Relaxed structures: C8H10N2

Hydrostatic pressure was applied to C8H10N2. The atoms and the lattice relaxed at each pressure.

C8H10N2 (P21/c), relaxed in r2SCAN+D3(BJ):
{"group": "P2_1/c", "cell": {"a": 6.498, "b": 6.753, "c": 8.753, "beta": 116.5}, "sites": [["C", "4e", 0.0491, 0.0643, 0.1749], ["C", "4e", 0.1969, 0.5373, 0.462], ["C", "4e", 0.2121, 0.5734, 0.6403], ["C", "4e", 0.4481, 0.5516, 0.77], ["H", "4e", 0.0612, 0.0333, 0.3009], ["H", "4e", 0.1039, 0.2172, 0.1746], ["H", "4e", 0.1643, 0.7278, 0.646], ["H", "4e", 0.2567, 0.1128, 0.957], ["H", "4e", 0.3106, 0.6403, 0.4405], ["N", "4e", 0.3629, 0.0338, 0.6292]]}

C8H10N2 (P21/c), relaxed in rVV10:
{"group": "P2_1/c", "cell": {"a": 6.505, "b": 6.725, "c": 8.759, "beta": 116.65}, "sites": [["C", "4e", 0.0494, 0.0641, 0.1763], ["C", "4e", 0.1984, 0.5383, 0.4623], ["C", "4e", 0.2137, 0.575, 0.6418], ["C", "4e", 0.4511, 0.5538, 0.773], ["H", "4e", 0.061, 0.0321, 0.3029], ["H", "4e", 0.1053, 0.2187, 0.1772], ["H", "4e", 0.1651, 0.7311, 0.6467], ["H", "4e", 0.2601, 0.1129, 0.9577], ["H", "4e", 0.3121, 0.6433, 0.4407], ["N", "4e", 0.3583, 0.0369, 0.6247]]}

C8H10N2 (P21/c), relaxed in HSE06+D3(BJ):
{"group": "P2_1/c", "cell": {"a": 6.58, "b": 6.858, "c": 8.894, "beta": 117.87}, "sites": [["C", "4e", 0.0531, 0.0623, 0.1734], ["C", "4e", 0.1935, 0.5364, 0.4636], ["C", "4e", 0.2132, 0.5722, 0.6399], ["C", "4e", 0.4504, 0.5506, 0.7702], ["H", "4e", 0.0678, 0.0316, 0.2984], ["H", "4e", 0.1072, 0.213, 0.1742], ["H", "4e", 0.1671, 0.7244, 0.6457], ["H", "4e", 0.2529, 0.1112, 0.9591], ["H", "4e", 0.3053, 0.6375, 0.4424], ["N", "4e", 0.3607, 0.0335, 0.6288]]}

C8H10N2 (P21/c), at 2 GPa, relaxed in r2SCAN+D3(BJ) (doubtful):
{"group": "P2_1/c", "cell": {"a": 6.257, "b": 6.468, "c": 8.408, "beta": 115.08}, "sites": [["C", "4e", 0.0444, 0.0696, 0.1789], ["C", "4e", 0.2052, 0.5381, 0.4602], ["C", "4e", 0.2147, 0.5734, 0.6435], ["C", "4e", 0.4544, 0.551, 0.7761], ["H", "4e", 0.0547, 0.0384, 0.3092], ["H", "4e", 0.0988, 0.2292, 0.1761], ["H", "4e", 0.1655, 0.7344, 0.6498], ["H", "4e", 0.2656, 0.1184, 0.9529], ["H", "4e", 0.3247, 0.646, 0.4394], ["N", "4e", 0.3529, 0.0345, 0.6205]]}

C8H10N2 (P21/c), at 2 GPa, relaxed in rVV10:
{"group": "P2_1/c", "cell": {"a": 6.28, "b": 6.48, "c": 8.446, "beta": 115.22}, "sites": [["C", "4e", 0.0449, 0.0691, 0.1797], ["C", "4e", 0.206, 0.5391, 0.4604], ["C", "4e", 0.2159, 0.5745, 0.6443], ["C", "4e", 0.4565, 0.5527, 0.7777], ["H", "4e", 0.0548, 0.0373, 0.3102], ["H", "4e", 0.1003, 0.2295, 0.1779], ["H", "4e", 0.1661, 0.7363, 0.6501], ["H", "4e", 0.2681, 0.1177, 0.9534], ["H", "4e", 0.3251, 0.6483, 0.4396], ["N", "4e", 0.3496, 0.0367, 0.6182]]}

C8H10N2 (P21/c), at 2 GPa, relaxed in HSE06+D3(BJ):
{"group": "P2_1/c", "cell": {"a": 6.28, "b": 6.528, "c": 8.447, "beta": 115.63}, "sites": [["C", "4e", 0.0464, 0.0676, 0.1785], ["C", "4e", 0.2033, 0.5381, 0.4609], ["C", "4e", 0.2148, 0.5734, 0.6431], ["C", "4e", 0.4555, 0.5513, 0.7758], ["H", "4e", 0.0573, 0.0364, 0.3083], ["H", "4e", 0.1013, 0.2257, 0.1769], ["H", "4e", 0.1665, 0.7329, 0.6497], ["H", "4e", 0.2643, 0.1166, 0.9541], ["H", "4e", 0.3216, 0.6449, 0.4398], ["N", "4e", 0.3519, 0.0354, 0.6214]]}

C8H10N2 (P21/c), at 4 GPa, relaxed in r2SCAN+D3(BJ):
{"group": "P2_1/c", "cell": {"a": 6.129, "b": 6.295, "c": 8.235, "beta": 114.42}, "sites": [["C", "4e", 0.042, 0.0743, 0.1804], ["C", "4e", 0.2098, 0.5382, 0.4591], ["C", "4e", 0.2169, 0.5718, 0.6453], ["C", "4e", 0.4586, 0.5487, 0.7795], ["H", "4e", 0.0525, 0.0439, 0.3134], ["H", "4e", 0.0946, 0.2383, 0.1748], ["H", "4e", 0.1673, 0.7368, 0.6525], ["H", "4e", 0.2693, 0.1224, 0.9494], ["H", "4e", 0.3328, 0.6491, 0.4394], ["N", "4e", 0.3467, 0.0332, 0.6151]]}

C8H10N2 (P21/c), at 4 GPa, relaxed in rVV10:
{"group": "P2_1/c", "cell": {"a": 6.158, "b": 6.319, "c": 8.284, "beta": 114.59}, "sites": [["C", "4e", 0.0423, 0.0741, 0.1809], ["C", "4e", 0.2105, 0.539, 0.4596], ["C", "4e", 0.2181, 0.5723, 0.6461], ["C", "4e", 0.4604, 0.5496, 0.7811], ["H", "4e", 0.0526, 0.0435, 0.314], ["H", "4e", 0.0956, 0.2387, 0.1759], ["H", "4e", 0.168, 0.7379, 0.653], ["H", "4e", 0.2713, 0.1218, 0.95], ["H", "4e", 0.3334, 0.6508, 0.44], ["N", "4e", 0.3437, 0.0346, 0.613]]}

C8H10N2 (P21/c), at 4 GPa, relaxed in HSE06+D3(BJ):
{"group": "P2_1/c", "cell": {"a": 6.137, "b": 6.338, "c": 8.249, "beta": 114.77}, "sites": [["C", "4e", 0.0433, 0.0725, 0.1803], ["C", "4e", 0.2085, 0.5385, 0.4598], ["C", "4e", 0.2166, 0.5721, 0.6451], ["C", "4e", 0.4593, 0.5492, 0.7794], ["H", "4e", 0.0537, 0.0419, 0.313], ["H", "4e", 0.0968, 0.2353, 0.176], ["H", "4e", 0.1677, 0.736, 0.6527], ["H", "4e", 0.2688, 0.1208, 0.9506], ["H", "4e", 0.3309, 0.6485, 0.4398], ["N", "4e", 0.3459, 0.0341, 0.616]]}

C8H10N2 (P21/c), at 6 GPa, relaxed in r2SCAN+D3(BJ):
{"group": "P2_1/c", "cell": {"a": 6.039, "b": 6.175, "c": 8.101, "beta": 113.93}, "sites": [["C", "4e", 0.0403, 0.0796, 0.1812], ["C", "4e", 0.2129, 0.5383, 0.4582], ["C", "4e", 0.2187, 0.5688, 0.6468], ["C", "4e", 0.4623, 0.5447, 0.7818], ["H", "4e", 0.0516, 0.0511, 0.3167], ["H", "4e", 0.0904, 0.2467, 0.1723], ["H", "4e", 0.1694, 0.7367, 0.6556], ["H", "4e", 0.2713, 0.1252, 0.9454], ["H", "4e", 0.3386, 0.6515, 0.4397], ["N", "4e", 0.3413, 0.0305, 0.6117]]}

C8H10N2 (P21/c), at 6 GPa, relaxed in HSE06+D3(BJ):
{"group": "P2_1/c", "cell": {"a": 6.038, "b": 6.2, "c": 8.11, "beta": 114.12}, "sites": [["C", "4e", 0.0413, 0.0759, 0.1816], ["C", "4e", 0.2119, 0.5381, 0.4585], ["C", "4e", 0.218, 0.5709, 0.6459], ["C", "4e", 0.462, 0.5476, 0.7814], ["H", "4e", 0.052, 0.0457, 0.3166], ["H", "4e", 0.0932, 0.2423, 0.1752], ["H", "4e", 0.1689, 0.7384, 0.654], ["H", "4e", 0.2714, 0.1247, 0.9475], ["H", "4e", 0.337, 0.6503, 0.4388], ["N", "4e", 0.3419, 0.0336, 0.6125]]}

C8H10N2 (P21/c), at 8 GPa, relaxed in r2SCAN+D3(BJ):
{"group": "P2_1/c", "cell": {"a": 5.962, "b": 6.075, "c": 8.004, "beta": 113.49}, "sites": [["C", "4e", 0.0382, 0.0836, 0.1812], ["C", "4e", 0.2163, 0.5376, 0.4574], ["C", "4e", 0.2205, 0.5658, 0.6476], ["C", "4e", 0.4646, 0.5409, 0.7839], ["H", "4e", 0.0505, 0.0567, 0.3185], ["H", "4e", 0.0857, 0.2466, 0.6688], ["H", "4e", 0.1714, 0.7362, 0.6577], ["H", "4e", 0.2731, 0.1284, 0.9421], ["H", "4e", 0.3447, 0.6522, 0.4398], ["N", "4e", 0.3378, 0.0279, 0.6083]]}

C8H10N2 (P21/c), at 8 GPa, relaxed in rVV10:
{"group": "P2_1/c", "cell": {"a": 5.996, "b": 6.111, "c": 8.059, "beta": 113.63}, "sites": [["C", "4e", 0.0392, 0.0809, 0.1823], ["C", "4e", 0.2164, 0.5386, 0.4576], ["C", "4e", 0.2211, 0.5687, 0.6479], ["C", "4e", 0.4657, 0.5448, 0.7846], ["H", "4e", 0.0507, 0.0522, 0.3193], ["H", "4e", 0.0888, 0.2491, 0.6725], ["H", "4e", 0.1709, 0.7395, 0.6562], ["H", "4e", 0.2753, 0.1274, 0.944], ["H", "4e", 0.3439, 0.6539, 0.4394], ["N", "4e", 0.3359, 0.0317, 0.6073]]}

C8H10N2 (P21/c), at 8 GPa, relaxed in HSE06+D3(BJ):
{"group": "P2_1/c", "cell": {"a": 5.963, "b": 6.088, "c": 8.008, "beta": 113.7}, "sites": [["C", "4e", 0.0395, 0.0803, 0.182], ["C", "4e", 0.2148, 0.5379, 0.4578], ["C", "4e", 0.2197, 0.5685, 0.6471], ["C", "4e", 0.4646, 0.5445, 0.7834], ["H", "4e", 0.0509, 0.051, 0.3188], ["H", "4e", 0.089, 0.2497, 0.1725], ["H", "4e", 0.1709, 0.7388, 0.6564], ["H", "4e", 0.2727, 0.1279, 0.9444], ["H", "4e", 0.3424, 0.6521, 0.4392], ["N", "4e", 0.3381, 0.0315, 0.6092]]}
